Computed properties of YLaGe2O7 (C2)

YLaGe2O7 was derived from YLuSi2O7 (C2; itself made from Lu2Si2O7 by substitution) by replacing Lu by La, then replacing Si by Ge.

The DFT code relaxed the cell in PBEsol, with the DFT code's soft PAW datasets, plane waves to 420 eV, Gaussian smearing of 0.02 eV. That geometry also served for the hybrid HSE06. A copy was also relaxed with the machine-learned potential MACE-MPA-0.

Computing times, on virtual CPUs of a shared Intel Xeon (Granite Rapids) server
Method | k-points | One run
PBEsol | 5×5×6 | 3.5 min on 1 CPU
HSE06 | 3×3×3 | 4.5 min on 2 CPUs
MACE-MPA-0 | n/a | under 1 s on 1 CPU
One run is the wall time to compute the 11-atom cell from scratch, at fixed geometry with those k-points, plus any analysis of its bands, orbitals and charges, which differs between methods.

Property | PBEsol | HSE06 | MACE-MPA-0
Band gap (eV) | 3.90 | 5.71 | n/a
Formation energy (eV/atom) | −2.642 | n/a | −2.762
Volume per atom (Å³) | 14.66 | n/a | 15.18
Bulk modulus (GPa) | 112 | n/a | 105
Harmonic-mean electron mass (m_e) | 0.461 | n/a | n/a
Shear modulus (GPa) | 33 | n/a | 31

In PBEsol the gap is direct; the valence edge is mainly O p.

At 0 K, PBEsol finds no imaginary vibration at the zone centre.

data_YLaGe2O7
_symmetry_space_group_name_H-M 'C2'
_symmetry_Int_Tables_number 5
_cell_length_a 7.214
_cell_length_b 9.259
_cell_length_c 4.92
_cell_angle_alpha 90
_cell_angle_beta 101.03
_cell_angle_gamma 90
loop_
_atom_site_label
_atom_site_fract_x
_atom_site_fract_y
_atom_site_fract_z
O1 0.2607 0.8495 0.2169
O2 0.2148 0.1592 0.2239
O3 0 0.9447 0.5
O4 0.1132 0.5067 0.2715
Ge1 0.2779 0.4998 0.582
Y1 0 0.3135 0
La1 0 0.7115 0

La has 6 O at 2.35 to 2.56 Å; Y has 6 O at 2.22 to 2.29 Å; Ge has 4 O at 1.75 to 1.80 Å.